Relaxed structures: Cd4SeTe3

In Cd4SeTe3, one Se atom in 4 was replaced by Cl or Sb. All runs used one cell of 32 atoms, in which the atoms and the lattice relaxed.

Cl substituting for Se in Cd4SeTe3 (Pmm2), 1 in 4, relaxed in r2SCAN (VASP):
{"group": "Fmm2", "cell": {"a": 18.357, "b": 18.426, "c": 12.891}, "sites": [["Cd", "8c", 0, 0.1238, 0.3897], ["Cd", "8c", 0, 0.1342, 0.884], ["Cd", "8d", 0.1189, 0, 0.6199], ["Cd", "8d", 0.1263, 0, 0.1251], ["Cd", "16e", 0.1202, 0.2483, 0.6209], ["Cd", "16e", 0.2483, 0.1259, 0.37], ["Cl", "4a", 0, 0, 0.0015], ["Se", "4a", 0, 0, 0.5001], ["Se", "8c", 0, 0.2475, 0.5025], ["Te", "8b", 0.25, 0.25, 0.4997], ["Te", "8d", 0.2489, 0, 0.4972], ["Te", "16e", 0.1196, 0.1258, 0.2484], ["Te", "16e", 0.1219, 0.1238, 0.7513]]}

Cl substituting for Se in Cd4SeTe3 (Pmm2), 1 in 4, relaxed in PBEsol (VASP):
{"group": "Fmm2", "cell": {"a": 18.174, "b": 18.24, "c": 12.774}, "sites": [["Cd", "8c", 0, 0.124, 0.3898], ["Cd", "8c", 0, 0.1337, 0.8837], ["Cd", "8d", 0.1192, 0, 0.6199], ["Cd", "8d", 0.1258, 0, 0.1248], ["Cd", "16e", 0.1204, 0.2484, 0.6211], ["Cd", "16e", 0.2482, 0.1258, 0.37], ["Cl", "4a", 0, 0, 0.001], ["Se", "4a", 0, 0, 0.5002], ["Se", "8c", 0, 0.2478, 0.5027], ["Te", "8b", 0.25, 0.25, 0.4996], ["Te", "8d", 0.249, 0, 0.4973], ["Te", "16e", 0.1195, 0.1259, 0.2485], ["Te", "16e", 0.1222, 0.1237, 0.7512]]}

Sb substituting for Se in Cd4SeTe3 (Pmm2), 1 in 4, relaxed in r2SCAN (VASP):
{"group": "Fmm2", "cell": {"a": 18.309, "b": 18.339, "c": 12.922}, "sites": [["Cd", "8c", 0, 0.1234, 0.3861], ["Cd", "8c", 0, 0.1285, 0.8875], ["Cd", "8d", 0.1177, 0, 0.622], ["Cd", "8d", 0.1229, 0, 0.1234], ["Cd", "16e", 0.1191, 0.2491, 0.1194], ["Cd", "16e", 0.2485, 0.125, 0.8717], ["Sb", "4a", 0, 0, 0.9994], ["Se", "4a", 0, 0, 0.4992], ["Se", "8c", 0, 0.247, 0.4989], ["Te", "8b", 0.25, 0.25, 0.0003], ["Te", "8d", 0.2477, 0, 0.5006], ["Te", "16e", 0.1214, 0.1261, 0.7482], ["Te", "16e", 0.1226, 0.1258, 0.2516]]}

Sb substituting for Se in Cd4SeTe3 (Pmm2), 1 in 4, relaxed in PBEsol (VASP):
{"group": "Fmm2", "cell": {"a": 18.126, "b": 18.159, "c": 12.802}, "sites": [["Cd", "8c", 0, 0.1235, 0.3858], ["Cd", "8c", 0, 0.1286, 0.8873], ["Cd", "8d", 0.1178, 0, 0.622], ["Cd", "8d", 0.123, 0, 0.1235], ["Cd", "16e", 0.1192, 0.2491, 0.1196], ["Cd", "16e", 0.2484, 0.125, 0.8718], ["Sb", "4a", 0, 0, 0.9993], ["Se", "4a", 0, 0, 0.4991], ["Se", "8c", 0, 0.247, 0.499], ["Te", "8b", 0.25, 0.25, 0.0003], ["Te", "8d", 0.2477, 0, 0.5007], ["Te", "16e", 0.1213, 0.1261, 0.7483], ["Te", "16e", 0.1227, 0.1257, 0.2515]]}
